Crystal record: HfNb (Cm)

HfNb was derived from HfTi (Cm; itself made from Ti by substitution) by replacing Ti by Nb.

How was it computed?
The geometry is from PBEsol (420 eV cutoff) under symmetry constraints. Values from the machine-learned potential PET-MAD-S 1.6 and r2SCAN follow a separate relaxation.

Computing times, on virtual CPUs of a shared Intel Xeon (Granite Rapids) server
Method | k-points | One run
PBEsol | 12×12×5 | 3 min on 2 CPUs
r2SCAN | 12×12×5 | 3.5 min on 2 CPUs
PET-MAD-S 1.6 | n/a | under 1 s on 1 CPU
One run is the wall time to compute the 6-atom cell from scratch, at fixed geometry with those k-points, plus any analysis of its bands, orbitals and charges, which differs between methods.

The density of states is a broadened average over interpolated bands, and can be 20% or more from the value at the Fermi level itself.

Where are the atoms?
The crystal is monoclinic (Cm). Its primitive cell in POSCAR format:
HfNb
1.0
5.3408 -1.6685 -0.2212
5.3408 1.6685 -0.2212
-1.9288 0 6.61
Nb Hf
3 3
Direct
0.8315 0.8315 0.9278
0.484 0.484 0.24
0.8505 0.8505 0.4089
0.4928 0.4928 0.7487
0.1667 0.1667 0.1
0.1745 0.1745 0.5746

What does the calculation predict?
Property | PBEsol | PET-MAD-S 1.6 | r2SCAN
Formation energy (eV/atom) | 0.061 | 0.071 | 0.071
Volume per atom (Å³) | 19.40 | 20.20 | 20.08
Bulk modulus (GPa) | n/a | 104 | n/a
Density of states at E_F (states/eV per atom) | 1.45 | n/a | 1.29

It has no band gap in PBEsol, and the states at the Fermi level are mainly Hf d and Nb d.

What is known of its stability?
At 0 K, PET-MAD-S 1.6 finds no imaginary vibration in a supercell of 48 atoms. In PBEsol it is unstable against its elements.